Relaxed structures: Si2CGe

In Si2CGe, a fraction x of the Si atoms was replaced by Sn. Every composition used one cell of 16 atoms with 8 of these sites, and the atoms and the lattice relaxed.

Si2CGe (Pmc21), relaxed in PBEsol (GPAW):
{"group": "Pmc2_1", "cell": {"a": 3.433, "b": 6.112, "c": 5.724}, "sites": [["C", "2b", 0.5, 0.139, 0.3746], ["Ge", "2a", 0, 0.3417, 0.8731], ["Si", "2a", 0, 0.2777, 0.464], ["Si", "2b", 0.5, 0.1338, 0.0382]]}

Sn3Si5C4Ge4 (Cm), relaxed in PBEsol (GPAW):
{"group": "Cm", "cell": {"a": 11.808, "b": 7.33, "c": 8.661, "beta": 132.47}, "sites": [["C", "4b", 0.1333, 0.2715, 0.1282], ["C", "4b", 0.2631, 0.2514, 0.8843], ["Ge", "2a", 0.3772, 0.5, 0.662], ["Ge", "2a", 0.3944, 0, 0.6806], ["Ge", "2a", 0.4642, 0.5, 0.3257], ["Ge", "2a", 0.4687, 0, 0.3081], ["Si", "2a", 0.1548, 0.5, 0.2687], ["Si", "4b", 0.2988, 0.2536, 0.1325], ["Si", "4b", 0.4204, 0.2481, 0.8743], ["Sn", "2a", 0.1247, 0, 0.7236], ["Sn", "2a", 0.1259, 0.5, 0.7097], ["Sn", "2a", 0.1588, 0, 0.2832]]}

Sn5Si3C4Ge4 (Cm), relaxed in PBEsol (GPAW):
{"group": "Cm", "cell": {"a": 12.156, "b": 7.557, "c": 8.899, "beta": 132.41}, "sites": [["C", "2a", 0.0148, 0.5, 0.8857], ["C", "2a", 0.3792, 0.5, 0.1225], ["C", "2a", 0.4039, 0, 0.141], ["C", "2a", 0.4946, 0.5, 0.8765], ["Ge", "4b", 0.142, 0.2706, 0.6734], ["Ge", "4b", 0.2093, 0.2433, 0.3128], ["Si", "2a", 0.0391, 0, 0.1242], ["Si", "2a", 0.0582, 0.5, 0.1365], ["Si", "2a", 0.1717, 0.5, 0.8802], ["Sn", "2a", 0.1682, 0, 0.8636], ["Sn", "4b", 0.3739, 0.2475, 0.7143], ["Sn", "4b", 0.4099, 0.2457, 0.2843]]}

Sn7SiC4Ge4 (Cm), relaxed in PBEsol (GPAW):
{"group": "Cm", "cell": {"a": 12.63, "b": 7.706, "c": 9.195, "beta": 132.72}, "sites": [["C", "2a", 0.3892, 0, 0.1509], ["C", "2a", 0.3994, 0.5, 0.1422], ["C", "2a", 0.4896, 0.5, 0.8767], ["C", "2a", 0.4952, 0, 0.8563], ["Ge", "4b", 0.1429, 0.2404, 0.6628], ["Ge", "4b", 0.2199, 0.2307, 0.3225], ["Si", "2a", 0.0457, 0, 0.1294], ["Sn", "2a", 0.0589, 0.5, 0.1439], ["Sn", "2a", 0.1641, 0, 0.8744], ["Sn", "2a", 0.1704, 0.5, 0.8582], ["Sn", "4b", 0.3705, 0.2456, 0.71], ["Sn", "4b", 0.4105, 0.2522, 0.2887]]}

Sn2CGe (Pmc21), relaxed in r2SCAN (VASP):
{"group": "Pmc2_1", "cell": {"a": 3.91, "b": 6.871, "c": 6.473}, "sites": [["C", "2b", 0.5, 0.1487, 0.3749], ["Ge", "2a", 0, 0.333, 0.8737], ["Sn", "2a", 0, 0.2949, 0.4709], ["Sn", "2b", 0.5, 0.1384, 0.0305]]}

Sn2CGe (Pmc21), relaxed in PBEsol (GPAW):
{"group": "Pmc2_1", "cell": {"a": 3.884, "b": 6.854, "c": 6.441}, "sites": [["C", "2b", 0.5, 0.1472, 0.3751], ["Ge", "2a", 0, 0.3352, 0.8734], ["Sn", "2a", 0, 0.2922, 0.4698], ["Sn", "2b", 0.5, 0.1381, 0.0317]]}
